Relaxed structures: YSc2InN4

In YSc2InN4, one N atom in 16 (next to 2 In, 2 Sc and 2 Y) was replaced by C, O or S. All runs used one cell of 32 atoms, in which the atoms and the lattice relaxed.

C substituting for N (next to 2 In, 2 Sc and 2 Y) in YSc2InN4 (Pmmm), 1 in 16, spin-polarized, relaxed in PBEsol (Quantum ESPRESSO):
{"group": "Fmm2", "cell": {"a": 9.385, "b": 13.115, "c": 12.906}, "sites": [["C", "4a", 0, 0, 0.1207], ["In", "8c", 0, 0.1248, 0.5001], ["In", "8c", 0, 0.1253, 0.0007], ["N", "4a", 0, 0, 0.3761], ["N", "4a", 0, 0, 0.6236], ["N", "4a", 0, 0, 0.8755], ["N", "8c", 0, 0.2484, 0.6239], ["N", "8c", 0, 0.2492, 0.878], ["N", "16e", 0.2476, 0.1254, 0.4998], ["N", "16e", 0.2497, 0.1261, 0.7515], ["Sc", "8b", 0.25, 0.25, 0.1226], ["Sc", "8b", 0.25, 0.25, 0.3774], ["Sc", "8d", 0.2488, 0, 0.376], ["Sc", "8d", 0.249, 0, 0.6205], ["Y", "8c", 0, 0.1246, 0.7501], ["Y", "8c", 0, 0.1262, 0.2501]]}

O substituting for N (next to 2 In, 2 Sc and 2 Y) in YSc2InN4 (Pmmm), 1 in 16, relaxed in PBEsol (Quantum ESPRESSO):
{"group": "Fmm2", "cell": {"a": 9.327, "b": 13.07, "c": 12.915}, "sites": [["In", "8c", 0, 0.1251, 0.4996], ["In", "8c", 0, 0.1284, 0.9964], ["N", "4a", 0, 0, 0.3773], ["N", "4a", 0, 0, 0.623], ["N", "4a", 0, 0, 0.8799], ["N", "8c", 0, 0.2484, 0.1221], ["N", "8c", 0, 0.2487, 0.3757], ["N", "16e", 0.2479, 0.1243, 0.0012], ["N", "16e", 0.2499, 0.1243, 0.7498], ["O", "4a", 0, 0, 0.1252], ["Sc", "8b", 0.25, 0.25, 0.1229], ["Sc", "8b", 0.25, 0.25, 0.3766], ["Sc", "8d", 0.2427, 0, 0.6232], ["Sc", "8d", 0.2497, 0, 0.8778], ["Y", "8c", 0, 0.1252, 0.2508], ["Y", "8c", 0, 0.1256, 0.7504]]}

S substituting for N (next to 2 In, 2 Sc and 2 Y) in YSc2InN4 (Pmmm), 1 in 16, relaxed in PBEsol (Quantum ESPRESSO):
{"group": "Fmm2", "cell": {"a": 9.39, "b": 13.242, "c": 13.088}, "sites": [["In", "8c", 0, 0.1243, 0.5006], ["In", "8c", 0, 0.1363, 0.9907], ["N", "4a", 0, 0, 0.3778], ["N", "4a", 0, 0, 0.6242], ["N", "4a", 0, 0, 0.8759], ["N", "8c", 0, 0.2493, 0.3757], ["N", "8c", 0, 0.2499, 0.1229], ["N", "16e", 0.248, 0.1258, 0.5], ["N", "16e", 0.2489, 0.1251, 0.7511], ["S", "4a", 0, 0, 0.1161], ["Sc", "8b", 0.25, 0.25, 0.1227], ["Sc", "8b", 0.25, 0.25, 0.3772], ["Sc", "8d", 0.2325, 0, 0.624], ["Sc", "8d", 0.2477, 0, 0.8779], ["Y", "8c", 0, 0.1254, 0.7503], ["Y", "8c", 0, 0.1304, 0.2586]]}
